Computed properties of HgPbSe2 (Pmc21)

HgPbSe2 was built from BeCdSe2 (Pmc21) by replacing Be by Hg, then replacing Cd by Pb.

r2SCAN: meta-GGA DFT (our DFT code), gave the structure
HSE06: hybrid DFT (VASP), at the r2SCAN geometry
PBEsol: plane-wave DFT (our DFT code), relaxed for itself

Computing times, on virtual CPUs of a shared AMD EPYC server
Method | k-points | One run
r2SCAN (our DFT code) | 6×4×4 | 1.8 min on 1 CPU
r2SCAN (VASP) | 6×4×4 | not given
PBEsol (our DFT code) | 6×4×4 | 63 s on 1 CPU
mBJ (VASP) | 6×4×4 | not given
HLE17 (VASP) | 6×4×4 | not given
B3PW91 (VASP) | 4×2×2 | not given
HSE06 (VASP) | 4×2×2 | not given
One run is the wall time to compute the 8-atom cell from scratch, at fixed geometry with those k-points, plus any analysis of its bands, orbitals and charges, which differs between methods.

The cell's proportions changed by 31% as it relaxed. A machine-learned potential finds that this structure, once disturbed, distorts and gains at least 30 meV per atom. Spin-orbit coupling is left out of the properties listed below, though the crystal holds Hg and Pb.

Property | Method and value
Band gap (eV) | r2SCAN gives 1.06, HSE06 gives 1.49, PBEsol gives 0.66
Formation energy (eV/atom) | r2SCAN gives −0.361, PBEsol gives −0.248
Volume per atom (Å³) | r2SCAN gives 33.48, PBEsol gives 32.16
Harmonic-mean electron mass (m_e) | r2SCAN gives 0.467, PBEsol gives 0.448
Harmonic-mean hole mass (m_e) | r2SCAN gives 0.58, PBEsol gives 0.53
Highest TO phonon at Γ (cm⁻¹) | r2SCAN gives 183, PBEsol gives 182

In r2SCAN the gap is indirect; the valence edge is mainly Se p; the conduction edge is mainly Pb p, Hg s and Se p. The hybrid B3PW91 in the program VASP disagrees on the band gap, giving 1.89 eV.

At 0 K, r2SCAN finds no imaginary vibration at the zone centre, though PBEsol finds a vibration that is very soft or unstable.

Orthorhombic, Pmc21 (No. 26), with a = 4.334 Å, b = 9.253 Å, c = 6.679 Å
Hg 2b (1/2, 0.661, 0.011)
Se 2a (0, 0.190, 0.613), 2b (1/2, 0.375, 0.106)
Pb 2a (0, 0.181, 0.039)